CoAuAg2 (Pmm2)

The starting structure is that of PdAg (P-6m2), with Pd replaced by equal parts of Co and Au in one ordered arrangement.

How was it computed?
Our DFT code relaxed the cell in PBEsol, with our DFT code's soft PAW datasets, plane waves to 420 eV, Gaussian smearing of 0.1 eV. That geometry also served for r2SCAN (VASP).

Computing times, on virtual CPUs of a shared Intel Xeon (Granite Rapids) server
Method | k-points | One run
PBEsol (our DFT code) | 14×8×8 | 94 s on 4 CPUs
r2SCAN (VASP) | 14×8×8 | not given
One run is the wall time to compute the 4-atom cell from scratch, at fixed geometry with those k-points, plus any analysis of its bands, orbitals and charges, which differs between methods.

A machine-learned potential finds that this structure, once disturbed, distorts and gains at least 6 meV per atom. The density of states is a broadened average over interpolated bands, and can be 20% or more from the value at the Fermi level itself. The spins were started parallel.

Where are the atoms?
data_CoAuAg2
_symmetry_space_group_name_H-M 'Pmm2'
_symmetry_Int_Tables_number 25
_cell_length_a 2.731
_cell_length_b 4.66
_cell_length_c 4.816
_cell_angle_alpha 90
_cell_angle_beta 90
_cell_angle_gamma 90
loop_
_atom_site_label
_atom_site_fract_x
_atom_site_fract_y
_atom_site_fract_z
Co1 0.5 0 0.3317
Ag1 0.5 0.5 0.0094
Ag2 0 0.5 0.497
Au1 0 0 0.8286

What does the calculation predict?
Formation energy (eV/atom): PBEsol gives 0.252
Spin moment per atom (μB): PBEsol gives 0.42, r2SCAN gives 0.49
Volume per atom (Å³): PBEsol gives 15.32
Density of states within 0.4 eV of E_F (states/eV per atom): PBEsol gives 0.91, r2SCAN gives 0.44

It has no band gap in PBEsol, and the states at the Fermi level are mainly Co d.

What is known of its stability?
In PBEsol it is unstable against its elements.